Mg3Y4Ru2 (P2/m)

The starting structure is a calculated one, made by putting other elements into a structure from the Materials Project or the Crystallography Open Database and relaxing it with the learned potential PET-OMat.

Structure relaxed by r2SCAN in our DFT code. Also run on that structure: the hybrid HSE06 (our DFT code). Relaxed separately: PBEsol (our DFT code).

Computing times, on virtual CPUs of a shared AMD EPYC server
Method | k-points | One run
r2SCAN (our DFT code) | 5×8×4 | 60 s on 2 CPUs
r2SCAN (VASP) | 5×8×4 | not given
PBEsol (our DFT code) | 5×8×4 | 56 s on 1 CPU
r2SCAN (our DFT code, second run) | 5×8×4 | 65 s on 1 CPU
HSE06 (our DFT code) | 5×8×4 | 2.6 min on 6 CPUs
One run is the wall time to compute the 9-atom cell from scratch, at fixed geometry with those k-points, plus any analysis of its bands, orbitals and charges, which differs between methods.

HSE06 tends to make a metal's bands too wide and its moments too large, so a GGA is often nearer to measurement. The density of states is a broadened average over interpolated bands, and can be 20% or more from the value at the Fermi level itself.

The crystal is monoclinic (P2/m). Its primitive cell in JSON:
{"lattice_angstrom": [[7.3725, 0.0, -0.1345], [0.0, 3.9826, 0.0], [-2.6172, 0.0, 7.7362]], "species": ["Mg", "Mg", "Mg", "Y", "Y", "Y", "Y", "Ru", "Ru"], "fractional": [[0.0, 0.5, 0.0], [0.288, 0.5, 0.5092], [0.712, 0.5, 0.4908], [0.0908, 0.0, 0.7334], [0.9092, 0.0, 0.2666], [0.4026, 0.0, 0.1868], [0.5974, 0.0, 0.8132], [0.3485, 0.5, 0.8754], [0.6515, 0.5, 0.1246]]}

At 0 K, PBEsol finds no imaginary vibration at the zone centre.

Property | Method and value
Formation energy (eV/atom) | r2SCAN gives −0.222, PBEsol gives −0.180
Volume per atom (Å³) | r2SCAN gives 25.08, PBEsol gives 24.27
Bulk modulus (GPa) | PBEsol gives 50
Density of states at E_F (states/eV per atom) | r2SCAN gives 0.71, HSE06 gives 0.57, PBEsol gives 0.83
Shear modulus (GPa) | PBEsol gives 22
Debye temperature from elasticity (K) | PBEsol gives 247

It has no band gap in r2SCAN. It has none in HSE06 either.